Relaxed structures: LaNiBN

The amount of S in LaNiBN was varied, by putting it in place of one N atom in cells of 32 and 16 atoms. In each cell the atoms and the lattice relaxed.

LaNiBN (P4/nmm), relaxed in PBEsol:
{"group": "P4/nmm", "origin": 2, "cell": {"a": 3.705, "c": 7.369}, "sites": [["B", "2c", 0.25, 0.25, 0.3599], ["La", "2c", 0.25, 0.25, 0.8235], ["N", "2c", 0.25, 0.25, 0.1634], ["Ni", "2b", 0.25, 0.75, 0.5]]}

LaNiBN (P4/nmm), relaxed in r2SCAN:
{"group": "P4/nmm", "origin": 2, "cell": {"a": 3.731, "c": 7.461}, "sites": [["B", "2c", 0.25, 0.25, 0.3578], ["La", "2c", 0.25, 0.25, 0.8232], ["N", "2c", 0.25, 0.25, 0.1639], ["Ni", "2b", 0.25, 0.75, 0.5]]}

S substituting for N in LaNiBN (P4/nmm), 12.5% S, relaxed in PBEsol:
{"group": "I4mm", "cell": {"a": 7.512, "c": 14.754}, "sites": [["B", "2a", 0, 0, 0.4582], ["B", "2a", 0, 0, 0.9328], ["B", "4b", 0, 0.5, 0.4293], ["B", "8c", 0.2491, 0.2491, 0.5685], ["La", "2a", 0, 0, 0.1467], ["La", "2a", 0, 0, 0.6597], ["La", "4b", 0, 0.5, 0.1624], ["La", "8c", 0.2401, 0.2401, 0.8384], ["N", "2a", 0, 0, 0.8333], ["N", "4b", 0, 0.5, 0.3313], ["N", "8c", 0.2484, 0.2484, 0.6665], ["Ni", "8d", 0, 0.2524, 0.9993], ["Ni", "8d", 0, 0.255, 0.5007], ["S", "2a", 0, 0, 0.3294]]}

S substituting for N in LaNiBN (P4/nmm), 12.5% S, relaxed in r2SCAN:
{"group": "I4mm", "cell": {"a": 7.59, "c": 14.849}, "sites": [["B", "2a", 0, 0, 0.4592], ["B", "2a", 0, 0, 0.9328], ["B", "4b", 0, 0.5, 0.4295], ["B", "8c", 0.2489, 0.2489, 0.5684], ["La", "2a", 0, 0, 0.1452], ["La", "2a", 0, 0, 0.6591], ["La", "4b", 0, 0.5, 0.1618], ["La", "8c", 0.2399, 0.2399, 0.8392], ["N", "2a", 0, 0, 0.8339], ["N", "4b", 0, 0.5, 0.3322], ["N", "8c", 0.2481, 0.2481, 0.6657], ["Ni", "8d", 0, 0.2527, 0.9993], ["Ni", "8d", 0, 0.2544, 0.5008], ["S", "2a", 0, 0, 0.3296]]}

S substituting for N in LaNiBN (P4/nmm), 25% S, relaxed in PBEsol (doubtful):
16
Lattice="-3.812 3.812 0 -3.812 -3.812 0 3.812 0 7.3947" pbc="T T T"
S -3.812 -1.906 1.146
N -3.812 1.906 1.224
La -5.718 0 1.33
La -1.906 0 1.33
B -3.812 1.906 2.668
B -3.812 -1.906 3.067
Ni -1.892 -1.906 3.697
Ni -3.812 0.014 3.697
Ni 0 -0.014 3.697
Ni -1.92 1.906 3.697
B -1.906 0 4.695
B 1.906 0 4.695
La 0 -1.906 5.846
N -1.906 0 6.138
N 1.906 0 6.138
La 0 1.906 6.094

S substituting for N in LaNiBN (P4/nmm), 25% S, relaxed in r2SCAN:
16
Lattice="-3.8564 3.8564 0 -3.8564 -3.8564 0 3.8564 0 7.434" pbc="T T T"
S -3.856 -1.928 1.156
N -3.856 1.928 1.246
La -5.785 0 1.352
La -1.928 0 1.352
B -3.856 1.928 2.689
B -3.856 -1.928 3.108
Ni -1.92 -1.928 3.716
Ni -3.856 0.008 3.716
Ni 0 -0.008 3.716
Ni -1.936 1.928 3.716
B -1.928 0 4.713
B 1.928 0 4.713
La 0 -1.928 5.848
La 0 1.928 6.124
N -1.928 0 6.152
N 1.928 0 6.152
